Relaxed structures: Co4ZnAl5

Films of Co4ZnAl5 with (110) faces were cut to different thicknesses. Each has the bulk's composition, and bare surfaces. Indices refer to the conventional cell of the ordered crystal (P4/mmm). The in-plane lattice was held at the bulk's, and all atoms relaxed.

Co4ZnAl5 (P4/mmm), relaxed in PBEsol (VASP):
{"group": "P4/mmm", "cell": {"a": 2.835, "c": 14.852}, "sites": [["Al", "1d", 0.5, 0.5, 0.5], ["Al", "2h", 0.5, 0.5, 0.122], ["Al", "2h", 0.5, 0.5, 0.3099], ["Co", "2g", 0, 0, 0.2121], ["Co", "2g", 0, 0, 0.4049], ["Zn", "1a", 0, 0, 0]]}

The (110) surface of Co4ZnAl5 (P4/mmm), 4.0 Å film, relaxed in r2SCAN (VASP):
20
Lattice="14.81 0 0 0 4.009 0 0 0 15.0045" pbc="T T F"
Zn 0 2.004 6.423
Al 1.793 0 6.466
Al 4.572 0 6.466
Al 7.405 0 6.474
Al 10.238 0 6.466
Al 13.017 0 6.466
Co 3.14 2.004 6.539
Co 11.67 2.004 6.539
Co 5.99 2.004 6.556
Co 8.82 2.004 6.556
Co 5.99 0 8.449
Co 8.82 0 8.449
Co 3.14 0 8.465
Co 11.67 0 8.465
Al 1.793 2.004 8.538
Al 4.572 2.004 8.539
Al 7.405 2.004 8.53
Al 10.238 2.004 8.539
Al 13.017 2.004 8.538
Zn 0 0 8.581

The (110) surface of Co4ZnAl5 (P4/mmm), 4.0 Å film, relaxed in PBEsol (VASP):
20
Lattice="14.8517 0 0 0 4.009 0 0 0 15.0045" pbc="T T F"
Al 4.644 0 6.388
Al 7.426 0 6.377
Al 10.208 0 6.388
Al 1.873 0 6.453
Al 12.979 0 6.453
Zn 0 2.004 6.49
Co 3.24 2.004 6.577
Co 6.042 2.004 6.608
Co 8.809 2.004 6.608
Co 11.612 2.004 6.577
Co 3.24 0 8.427
Co 6.042 0 8.396
Co 8.809 0 8.396
Co 11.612 0 8.427
Zn 0 0 8.515
Al 1.873 2.004 8.552
Al 4.644 2.004 8.617
Al 7.426 2.004 8.628
Al 10.208 2.004 8.617
Al 12.979 2.004 8.552

The (110) surface of Co4ZnAl5 (P4/mmm), 6.0 Å film, relaxed in r2SCAN (VASP):
30
Lattice="14.81 0 0 0 4.009 0 0 0 17.0089" pbc="T T F"
Zn 0 2.004 6.302
Al 1.81 0 6.407
Al 4.578 0 6.427
Al 7.405 0 6.447
Al 10.232 0 6.427
Al 13 0 6.407
Co 3.135 2.004 6.581
Co 5.989 2.004 6.591
Co 8.821 2.004 6.591
Co 11.675 2.004 6.581
Zn 0 0 8.504
Co 3.112 0 8.504
Co 5.983 0 8.504
Co 8.827 0 8.504
Co 11.698 0 8.504
Al 1.77 2.004 8.504
Al 4.564 2.004 8.504
Al 7.405 2.004 8.504
Al 10.246 2.004 8.504
Al 13.04 2.004 8.504
Co 3.135 2.004 10.428
Co 5.989 2.004 10.418
Co 8.821 2.004 10.418
Co 11.675 2.004 10.428
Al 1.81 0 10.602
Al 4.578 0 10.582
Al 7.405 0 10.562
Al 10.232 0 10.582
Al 13 0 10.602
Zn 0 2.004 10.707

The (110) surface of Co4ZnAl5 (P4/mmm), 6.0 Å film, relaxed in PBEsol (VASP):
30
Lattice="14.8517 0 0 0 4.009 0 0 0 17.0089" pbc="T T F"
Zn 0 2.004 6.285
Al 1.83 0 6.399
Al 4.602 0 6.419
Al 7.426 0 6.434
Al 10.25 0 6.419
Al 13.022 0 6.399
Co 3.159 2.004 6.588
Co 6.008 2.004 6.595
Co 8.843 2.004 6.595
Co 11.693 2.004 6.588
Zn 0 0 8.504
Co 3.12 0 8.504
Co 6.003 0 8.504
Co 8.849 0 8.504
Co 11.732 0 8.504
Al 1.779 2.004 8.504
Al 4.583 2.004 8.504
Al 7.426 2.004 8.504
Al 10.269 2.004 8.504
Al 13.072 2.004 8.504
Co 3.159 2.004 10.421
Co 6.008 2.004 10.413
Co 8.843 2.004 10.413
Co 11.693 2.004 10.421
Al 1.83 0 10.61
Al 4.602 0 10.59
Al 7.426 0 10.574
Al 10.25 0 10.59
Al 13.022 0 10.61
Zn 0 2.004 10.724

The (110) surface of Co4ZnAl5 (P4/mmm), 8.0 Å film, relaxed in r2SCAN (VASP):
40
Lattice="14.81 0 0 0 4.009 0 0 0 19.0134" pbc="T T F"
Zn 0 2.004 6.29
Al 1.853 0 6.361
Al 4.591 0 6.402
Al 7.405 0 6.436
Al 10.219 0 6.402
Al 12.957 0 6.361
Co 3.155 2.004 6.589
Co 5.991 2.004 6.601
Co 8.819 2.004 6.601
Co 11.655 2.004 6.589
Zn 0 0 8.414
Co 3.112 0 8.524
Co 5.984 0 8.522
Co 8.826 0 8.522
Co 11.698 0 8.524
Al 1.775 2.004 8.476
Al 4.569 2.004 8.507
Al 7.405 2.004 8.512
Al 10.241 2.004 8.507
Al 13.035 2.004 8.476
Al 1.775 0 10.538
Al 4.569 0 10.506
Al 7.405 0 10.501
Al 10.241 0 10.506
Al 13.035 0 10.538
Co 3.112 2.004 10.489
Co 5.984 2.004 10.491
Co 8.826 2.004 10.491
Co 11.698 2.004 10.489
Zn 0 2.004 10.599
Co 3.155 0 12.425
Co 5.991 0 12.413
Co 8.819 0 12.413
Co 11.655 0 12.425
Al 4.591 2.004 12.611
Al 7.405 2.004 12.577
Al 10.219 2.004 12.611
Zn 0 0 12.723
Al 1.853 2.004 12.653
Al 12.957 2.004 12.653

The (110) surface of Co4ZnAl5 (P4/mmm), 8.0 Å film, relaxed in PBEsol (VASP):
40
Lattice="14.8517 0 0 0 4.009 0 0 0 19.0134" pbc="T T F"
Zn 0 2.004 6.307
Al 1.87 0 6.362
Al 4.622 0 6.393
Al 7.426 0 6.42
Al 10.23 0 6.393
Al 12.981 0 6.362
Co 3.188 2.004 6.593
Co 6.014 2.004 6.606
Co 8.838 2.004 6.606
Co 11.664 2.004 6.593
Zn 0 0 8.419
Co 3.131 0 8.52
Co 6.007 0 8.516
Co 8.844 0 8.516
Co 11.721 0 8.52
Al 1.795 2.004 8.479
Al 4.594 2.004 8.516
Al 7.426 2.004 8.52
Al 10.258 2.004 8.516
Al 13.057 2.004 8.479
Al 1.795 0 10.534
Al 4.594 0 10.497
Al 7.426 0 10.493
Al 10.258 0 10.497
Al 13.057 0 10.534
Co 3.131 2.004 10.494
Co 6.007 2.004 10.497
Co 8.844 2.004 10.497
Co 11.721 2.004 10.494
Zn 0 2.004 10.595
Co 3.188 0 12.421
Co 6.014 0 12.407
Co 8.838 0 12.407
Co 11.664 0 12.421
Al 4.622 2.004 12.621
Al 7.426 2.004 12.593
Al 10.23 2.004 12.621
Zn 0 0 12.706
Al 1.87 2.004 12.652
Al 12.981 2.004 12.652
